Relaxed structures: YLu3Sb2Te2

In YLu3Sb2Te2, every Te atom was replaced by S or Se. Each began in the structure of YLu3Sb2Te2, and the atoms and the lattice relaxed within its symmetry.

YLu3Sb2Te2 (Cm), relaxed in r2SCAN+SOC:
{"group": "Cm", "cell": {"a": 14.287, "b": 4.304, "c": 7.449, "beta": 99.99}, "sites": [["Lu", "2a", 0.1174, 0.5, 0.8724], ["Lu", "2a", 0.3793, 0.5, 0.6252], ["Lu", "2a", 0.3841, 0, 0.1292], ["Sb", "2a", 0.4972, 0, 0.5036], ["Sb", "2a", 0.4989, 0.5, 0.9952], ["Te", "2a", 0.2508, 0, 0.7565], ["Te", "2a", 0.2529, 0.5, 0.2447], ["Y", "2a", 0.1193, 0, 0.3733]]}

YLu3Sb2Te2 (Cm), relaxed in HSE06:
{"group": "Cm", "cell": {"a": 14.299, "b": 4.31, "c": 7.452, "beta": 99.96}, "sites": [["Lu", "2a", 0.1176, 0.5, 0.8726], ["Lu", "2a", 0.3799, 0.5, 0.6252], ["Lu", "2a", 0.3834, 0, 0.129], ["Sb", "2a", 0.4979, 0, 0.5028], ["Sb", "2a", 0.499, 0.5, 0.9962], ["Te", "2a", 0.2506, 0, 0.7553], ["Te", "2a", 0.2522, 0.5, 0.2456], ["Y", "2a", 0.1192, 0, 0.3732]]}

YLu3Sb2S2 (Cm), relaxed in PBEsol:
{"group": "Cm", "cell": {"a": 13.454, "b": 4.008, "c": 6.935, "beta": 99.89}, "sites": [["Lu", "2a", 0.1399, 0.5, 0.8805], ["Lu", "2a", 0.3582, 0.5, 0.6184], ["Lu", "2a", 0.3632, 0, 0.1219], ["S", "2a", 0.251, 0, 0.7562], ["S", "2a", 0.2528, 0.5, 0.2451], ["Sb", "2a", 0.4973, 0, 0.505], ["Sb", "2a", 0.4993, 0.5, 0.9939], ["Y", "2a", 0.1382, 0, 0.3791]]}

YLu3Sb2S2 (Cm), relaxed in HSE06:
{"group": "Cm", "cell": {"a": 13.554, "b": 4.081, "c": 7.054, "beta": 100.0}, "sites": [["Lu", "2a", 0.1354, 0.5, 0.8777], ["Lu", "2a", 0.1387, 0, 0.3809], ["Lu", "2a", 0.363, 0, 0.1207], ["S", "2a", 0.2477, 0, 0.755], ["S", "2a", 0.2492, 0.5, 0.244], ["Sb", "2a", 0.0006, 0, 0.0042], ["Sb", "2a", 0.0022, 0.5, 0.4968], ["Y", "2a", 0.3631, 0.5, 0.6207]]}

YLu3Sb2Se2 (Cm), relaxed in PBEsol:
{"group": "Cm", "cell": {"a": 13.605, "b": 4.119, "c": 7.124, "beta": 100.01}, "sites": [["Lu", "2a", 0.1296, 0.5, 0.8755], ["Lu", "2a", 0.1345, 0, 0.3793], ["Lu", "2a", 0.3681, 0, 0.1225], ["Sb", "2a", 0.0008, 0, 0.0053], ["Sb", "2a", 0.0026, 0.5, 0.4958], ["Se", "2a", 0.2472, 0, 0.7551], ["Se", "2a", 0.2491, 0.5, 0.2438], ["Y", "2a", 0.368, 0.5, 0.6227]]}

YLu3Sb2Se2 (Cm), relaxed in r2SCAN+SOC:
{"group": "Cm", "cell": {"a": 13.74, "b": 4.168, "c": 7.214, "beta": 100.07}, "sites": [["Lu", "2a", 0.1282, 0.5, 0.8751], ["Lu", "2a", 0.1328, 0, 0.3786], ["Lu", "2a", 0.3699, 0, 0.1235], ["Sb", "2a", 0.0009, 0, 0.005], ["Sb", "2a", 0.0029, 0.5, 0.4963], ["Se", "2a", 0.2471, 0, 0.7557], ["Se", "2a", 0.2491, 0.5, 0.2431], ["Y", "2a", 0.3691, 0.5, 0.6228]]}

YLu3Sb2Se2 (Cm), relaxed in HSE06:
{"group": "Cm", "cell": {"a": 13.75, "b": 4.18, "c": 7.223, "beta": 100.03}, "sites": [["Lu", "2a", 0.1288, 0.5, 0.875], ["Lu", "2a", 0.132, 0, 0.3784], ["Lu", "2a", 0.3701, 0, 0.1235], ["Sb", "2a", 0.0008, 0, 0.0037], ["Sb", "2a", 0.0021, 0.5, 0.4972], ["Se", "2a", 0.2478, 0, 0.7547], ["Se", "2a", 0.2493, 0.5, 0.2445], ["Y", "2a", 0.369, 0.5, 0.623]]}

YLu3Sb2Se2 (Cm), held on the lattice of YLu3Sb2Te2, relaxed in r2SCAN:
{"group": "Cm", "cell": {"a": 14.299, "b": 4.307, "c": 7.453, "beta": 99.98}, "sites": [["Lu", "2a", 0.1267, 0.5, 0.8743], ["Lu", "2a", 0.1291, 0, 0.3778], ["Lu", "2a", 0.373, 0, 0.1246], ["Sb", "2a", 0.0011, 0, 0.0042], ["Sb", "2a", 0.0029, 0.5, 0.4971], ["Se", "2a", 0.2469, 0, 0.756], ["Se", "2a", 0.2493, 0.5, 0.2428], ["Y", "2a", 0.3709, 0.5, 0.6232]]}

YLu3Sb2Se2 (Cm), held on the lattice of YLu3Sb2Te2, relaxed in PBEsol:
{"group": "Cm", "cell": {"a": 14.091, "b": 4.257, "c": 7.362, "beta": 99.99}, "sites": [["Lu", "2a", 0.1285, 0.5, 0.8749], ["Lu", "2a", 0.1319, 0, 0.3787], ["Lu", "2a", 0.3705, 0, 0.1235], ["Sb", "2a", 0.001, 0, 0.0045], ["Sb", "2a", 0.0027, 0.5, 0.4967], ["Se", "2a", 0.2472, 0, 0.7555], ["Se", "2a", 0.2492, 0.5, 0.2434], ["Y", "2a", 0.369, 0.5, 0.6228]]}

YLu3Sb2Se2 (Cm), held on the lattice of YLu3Sb2Te2, relaxed in HSE06:
{"group": "Cm", "cell": {"a": 14.299, "b": 4.31, "c": 7.452, "beta": 99.96}, "sites": [["Lu", "2a", 0.1271, 0.5, 0.8754], ["Lu", "2a", 0.3711, 0.5, 0.6222], ["Lu", "2a", 0.3725, 0, 0.1258], ["Sb", "2a", 0.4978, 0, 0.5022], ["Sb", "2a", 0.499, 0.5, 0.9968], ["Se", "2a", 0.2506, 0, 0.7561], ["Se", "2a", 0.2524, 0.5, 0.2448], ["Y", "2a", 0.1295, 0, 0.3767]]}
